Relaxed structures: TaN

In TaN, one Ta atom in 18 was replaced by Na, Sc or Cd. All runs used one cell of 36 atoms, in which the atoms and the lattice relaxed.

TaN (P-6m2), relaxed in r2SCAN+SOC:
{"group": "P-6m2", "cell": {"a": 2.935, "c": 2.883}, "sites": [["N", "1e", "2/3", "1/3", 0], ["Ta", "1b", 0, 0, 0.5]]}

Na substituting for Ta in TaN (P-6m2), 1 in 18, relaxed in r2SCAN:
{"group": "R3m", "cell": {"a": 8.842, "c": 17.194}, "sites": [["N", "9b", 0.0994, 0.5497, 0.2477], ["N", "9b", 0.0996, 0.5498, 0.419], ["N", "9b", 0.1099, 0.555, 0.5833], ["N", "9b", 0.1101, 0.555, 0.7489], ["N", "9b", 0.1107, 0.5554, 0.9176], ["N", "9b", 0.111, 0.5555, 0.0835], ["Na", "3a", 0, 0, 0.6667], ["Ta", "3a", 0, 0, 0.1666], ["Ta", "3a", 0, 0, 0.3343], ["Ta", "3a", 0, 0, 0.504], ["Ta", "3a", 0, 0, 0.8297], ["Ta", "3a", 0, 0, 0.999], ["Ta", "18c", 0.0003, 0.3345, 0.5], ["Ta", "18c", 0.0027, 0.3344, 0.6666]]}

Na substituting for Ta in TaN (P-6m2), 1 in 18, relaxed in PBEsol:
{"group": "R3m", "cell": {"a": 8.805, "c": 17.114}, "sites": [["N", "9b", 0.099, 0.5495, 0.9142], ["N", "9b", 0.0993, 0.5496, 0.0858], ["N", "9b", 0.1101, 0.5551, 0.2499], ["N", "9b", 0.1103, 0.5551, 0.4157], ["N", "9b", 0.1109, 0.5555, 0.5842], ["N", "9b", 0.111, 0.2221, 0.0835], ["Na", "3a", 0, 0, 0.3334], ["Ta", "3a", 0, 0, 0.001], ["Ta", "3a", 0, 0, 0.1707], ["Ta", "3a", 0, 0, 0.4964], ["Ta", "3a", 0, 0, 0.6657], ["Ta", "3a", 0, 0, 0.8333], ["Ta", "18c", 0.0001, 0.3345, 0.1667], ["Ta", "18c", 0.0024, 0.3341, 0.3333]]}

Na substituting for Ta in TaN (P-6m2), 1 in 18, relaxed in r2SCAN+SOC:
{"group": "R3m", "cell": {"a": 8.839, "c": 17.187}, "sites": [["N", "9b", 0.0995, 0.5497, 0.9143], ["N", "9b", 0.0996, 0.5498, 0.0857], ["N", "9b", 0.11, 0.555, 0.25], ["N", "9b", 0.1101, 0.5551, 0.4156], ["N", "9b", 0.1106, 0.5553, 0.5842], ["N", "9b", 0.111, 0.5555, 0.7501], ["Na", "3a", 0, 0, 0.3334], ["Ta", "3a", 0, 0, 0.001], ["Ta", "3a", 0, 0, 0.1707], ["Ta", "3a", 0, 0, 0.4964], ["Ta", "3a", 0, 0, 0.6657], ["Ta", "3a", 0, 0, 0.8333], ["Ta", "18c", 0.0003, 0.3345, 0.1667], ["Ta", "18c", 0.0027, 0.3345, 0.3333]]}

Na substituting for Ta in TaN (P-6m2), 1 in 18, relaxed in HSE06:
{"group": "R3m", "cell": {"a": 8.818, "c": 17.137}, "sites": [["N", "9b", 0.0989, 0.5495, 0.2477], ["N", "9b", 0.0992, 0.5496, 0.419], ["N", "9b", 0.1099, 0.5549, 0.5834], ["N", "9b", 0.1099, 0.555, 0.7488], ["N", "9b", 0.1107, 0.5554, 0.9176], ["N", "9b", 0.1111, 0.2222, 0.4168], ["Na", "3a", 0, 0, 0.6668], ["Ta", "3a", 0, 0, 0.1666], ["Ta", "3a", 0, 0, 0.3344], ["Ta", "3a", 0, 0, 0.5041], ["Ta", "3a", 0, 0, 0.8296], ["Ta", "3a", 0, 0, 0.999], ["Ta", "18c", 0.0002, 0.3344, 0.5], ["Ta", "18c", 0.0029, 0.3344, 0.6666]]}

Sc substituting for Ta in TaN (P-6m2), 1 in 18, relaxed in r2SCAN:
{"group": "R3m", "cell": {"a": 8.83, "c": 17.267}, "sites": [["N", "9b", 0.1076, 0.5538, 0.4184], ["N", "9b", 0.1078, 0.5539, 0.2483], ["N", "9b", 0.1107, 0.5553, 0.5832], ["N", "9b", 0.1109, 0.5555, 0.0834], ["N", "9b", 0.1111, 0.2221, 0.2502], ["N", "9b", 0.1111, 0.2221, 0.0833], ["Sc", "3a", 0, 0, 0.6666], ["Ta", "3a", 0, 0, 0.1668], ["Ta", "3a", 0, 0, 0.3336], ["Ta", "3a", 0, 0, 0.5009], ["Ta", "3a", 0, 0, 0.8323], ["Ta", "3a", 0, 0, 0.9998], ["Ta", "18c", 0.0003, 0.3329, 0.8333], ["Ta", "18c", 0.0008, 0.3341, 0.6667]]}

Sc substituting for Ta in TaN (P-6m2), 1 in 18, relaxed in PBEsol:
{"group": "R3m", "cell": {"a": 8.791, "c": 17.179}, "sites": [["N", "9b", 0.1076, 0.5538, 0.4183], ["N", "9b", 0.1078, 0.5539, 0.2484], ["N", "9b", 0.1107, 0.5554, 0.5832], ["N", "9b", 0.1109, 0.5555, 0.0834], ["N", "9b", 0.111, 0.222, 0.0833], ["N", "9b", 0.1111, 0.2221, 0.2502], ["Sc", "3a", 0, 0, 0.6666], ["Ta", "3a", 0, 0, 0.1668], ["Ta", "3a", 0, 0, 0.3336], ["Ta", "3a", 0, 0, 0.501], ["Ta", "3a", 0, 0, 0.8322], ["Ta", "3a", 0, 0, 0.9997], ["Ta", "18c", 0.0003, 0.333, "5/6"], ["Ta", "18c", 0.0009, 0.334, 0.6667]]}

Sc substituting for Ta in TaN (P-6m2), 1 in 18, relaxed in r2SCAN+SOC:
{"group": "R3m", "cell": {"a": 8.827, "c": 17.26}, "sites": [["N", "9b", 0.1076, 0.5538, 0.4183], ["N", "9b", 0.1077, 0.5539, 0.2483], ["N", "9b", 0.1107, 0.5554, 0.5832], ["N", "9b", 0.1109, 0.5555, 0.0833], ["N", "9b", 0.111, 0.2221, 0.0833], ["N", "9b", 0.1111, 0.2221, 0.2502], ["Sc", "3a", 0, 0, 0.6666], ["Ta", "3a", 0, 0, 0.1668], ["Ta", "3a", 0, 0, 0.3336], ["Ta", "3a", 0, 0, 0.5009], ["Ta", "3a", 0, 0, 0.8323], ["Ta", "3a", 0, 0, 0.9998], ["Ta", "18c", 0.0003, 0.3329, 0.8333], ["Ta", "18c", 0.0009, 0.3342, 0.6667]]}

Sc substituting for Ta in TaN (P-6m2), 1 in 18, relaxed in HSE06:
{"group": "R3m", "cell": {"a": 8.806, "c": 17.214}, "sites": [["N", "9b", 0.1078, 0.5539, 0.085], ["N", "9b", 0.1079, 0.554, 0.9149], ["N", "9b", 0.1106, 0.5553, 0.2499], ["N", "9b", 0.1109, 0.5555, 0.75], ["N", "9b", 0.1111, 0.5555, 0.4166], ["N", "9b", 0.1111, 0.2222, 0.9169], ["Sc", "3a", 0, 0, 0.3333], ["Ta", "3a", 0, 0, 0.0003], ["Ta", "3a", 0, 0, 0.1676], ["Ta", "3a", 0, 0, 0.499], ["Ta", "3a", 0, 0, 0.6664], ["Ta", "3a", 0, 0, 0.8334], ["Ta", "18c", 0.0003, 0.3329, 0.5], ["Ta", "18c", 0.0009, 0.3341, 0.3333]]}

Cd substituting for Ta in TaN (P-6m2), 1 in 18, relaxed in r2SCAN:
{"group": "R3m", "cell": {"a": 8.856, "c": 17.289}, "sites": [["Cd", "3a", 0, 0, 0.3332], ["N", "9b", 0.0948, 0.5474, 0.0876], ["N", "9b", 0.0952, 0.5476, 0.9124], ["N", "9b", 0.1106, 0.5553, 0.5842], ["N", "9b", 0.111, 0.2221, 0.0833], ["N", "9b", 0.111, 0.2221, 0.5832], ["N", "9b", 0.1111, 0.5555, 0.4159], ["Ta", "3a", 0, 0, 0.0006], ["Ta", "3a", 0, 0, 0.1689], ["Ta", "3a", 0, 0, 0.4978], ["Ta", "3a", 0, 0, 0.6661], ["Ta", "3a", 0, 0, 0.8334], ["Ta", "18c", 0.0013, 0.3338, 0.5], ["Ta", "18c", 0.0015, 0.3347, 0.3333]]}

Cd substituting for Ta in TaN (P-6m2), 1 in 18, relaxed in PBEsol:
{"group": "R3m", "cell": {"a": 8.818, "c": 17.204}, "sites": [["Cd", "3a", 0, 0, 0.6666], ["N", "9b", 0.0941, 0.547, 0.421], ["N", "9b", 0.0945, 0.5472, 0.2457], ["N", "9b", 0.1107, 0.5553, 0.9175], ["N", "9b", 0.1109, 0.2219, 0.4167], ["N", "9b", 0.111, 0.2219, 0.9165], ["N", "9b", 0.1111, 0.2221, 0.0826], ["Ta", "3a", 0, 0, 0.1667], ["Ta", "3a", 0, 0, 0.334], ["Ta", "3a", 0, 0, 0.5025], ["Ta", "3a", 0, 0, 0.8309], ["Ta", "3a", 0, 0, 0.9994], ["Ta", "18c", 0.0014, 0.334, 0.8334], ["Ta", "18c", 0.0015, 0.3344, 0.6667]]}

Cd substituting for Ta in TaN (P-6m2), 1 in 18, relaxed in r2SCAN+SOC:
{"group": "R3m", "cell": {"a": 8.853, "c": 17.282}, "sites": [["Cd", "3a", 0, 0, 0.3332], ["N", "9b", 0.0948, 0.5474, 0.0876], ["N", "9b", 0.0953, 0.5476, 0.9124], ["N", "9b", 0.1105, 0.5552, 0.5842], ["N", "9b", 0.111, 0.222, 0.5832], ["N", "9b", 0.1111, 0.2221, 0.0833], ["N", "9b", 0.1111, 0.2222, 0.7493], ["Ta", "3a", 0, 0, 0.0006], ["Ta", "3a", 0, 0, 0.1688], ["Ta", "3a", 0, 0, 0.4978], ["Ta", "3a", 0, 0, 0.6662], ["Ta", "3a", 0, 0, 0.8334], ["Ta", "18c", 0.0013, 0.3338, 0.5], ["Ta", "18c", 0.0015, 0.3348, 0.3333]]}

Cd substituting for Ta in TaN (P-6m2), 1 in 18, relaxed in HSE06:
{"group": "R3m", "cell": {"a": 8.832, "c": 17.226}, "sites": [["Cd", "3a", 0, 0, 0.6666], ["N", "9b", 0.0943, 0.5472, 0.4208], ["N", "9b", 0.0948, 0.5474, 0.2459], ["N", "9b", 0.1106, 0.5553, 0.9175], ["N", "9b", 0.1109, 0.2219, 0.9165], ["N", "9b", 0.111, 0.2219, 0.4167], ["N", "9b", 0.1111, 0.2221, 0.0826], ["Ta", "3a", 0, 0, 0.1667], ["Ta", "3a", 0, 0, 0.334], ["Ta", "3a", 0, 0, 0.5024], ["Ta", "3a", 0, 0, 0.8309], ["Ta", "3a", 0, 0, 0.9994], ["Ta", "18c", 0.0013, 0.3338, 0.8334], ["Ta", "18c", 0.0015, 0.3347, 0.6667]]}
